Magnetic moments of Dy4La3Fe16 (I-42m)

The starting structure is that of La7Ni16 (I-42m), with the La on one of its sites replaced by Dy, and Ni replaced by Fe.

VASP relaxed the atoms and the lattice in PBE, with PBE PAW potentials (Fe_pv, La, Dy_3), a 520 eV cutoff, Gaussian smearing of 0.1 eV and 5×5×5 k-points along the computed cell's own vectors. The spins are collinear and spin–orbit coupling is left out, so no moment has an orbital part. An atom's moment is the part within a sphere round it, so the atoms' moments needn't add up to the cell's. In a test, such moments on V to Ni lay typically 0.2 to 0.4 μB from measured ordered moments.

Computing times, on virtual CPUs of a shared Intel Xeon server
Method | k-points | Work | Runs | Total CPU time
PBE (VASP) | 5×5×5 | 1 cell of 23 atoms, relaxed | 3 | 8.5 h
A total includes any relaxation, mostly from another method's geometry, and further runs for band edges, spin states, other properties or references, whose cells and meshes can differ.

The 4f electrons of Dy are frozen in the core, as in Dy³⁺, so no computed moment includes theirs. By Hund's rules the free ion has 10 μB, from spin and orbit together, and a crystal's field can lower that. The PBE formation energy is against the pure elements, each relaxed by the same method, and has no fitted corrections. In a test on known compounds, such values lay typically 0.05 eV per atom from measured enthalpies, and over 0.18 in one case of ten.

Property | Method and value
Net spin moment of the 23-atom cell, without the 4f electrons of Dy | PBE gives 31.20 μB
Formation energy | PBE gives 0.097 eV/atom
Volume | PBE gives 17.02 Å³ per atom

In PBE the state given has antiparallel spins that don't cancel, and no gap or one of under 0.1 eV. Its spins started with sizes of 3 μB on Fe. The crystal was relaxed from a start with parallel spins. No other order was tried, so the true one is left open. The relaxation kept the symmetry of the atoms and their starting spins. Any distortions of under 0.02 Å were then averaged out.

As the formation energy is positive, the crystal is unstable against its elements in this method.

The crystal is tetragonal, I-42m (No. 121), with a = 7.342 Å, c = 14.519 Å. These and the sites are of the conventional cell, and the computed one has 23 atoms.

Element | Site | Position | Spin moment in PBE, without the 4f electrons of Dy (μB)
Fe | 8i | 0.1186, 0.1186, 0.3113 | 2.27
Fe | 16j | 0.1312, 0.6134, 0.0650 | 2.15
Fe | 8i | 0.3611, 0.3611, 0.3053 | 2.16
La | 4d | 0, 1/2, 1/4 | −0.28
La | 2b | 0, 0, 1/2 | −0.26
Dy | 8i | 0.1988, 0.1988, 0.1026 | −0.46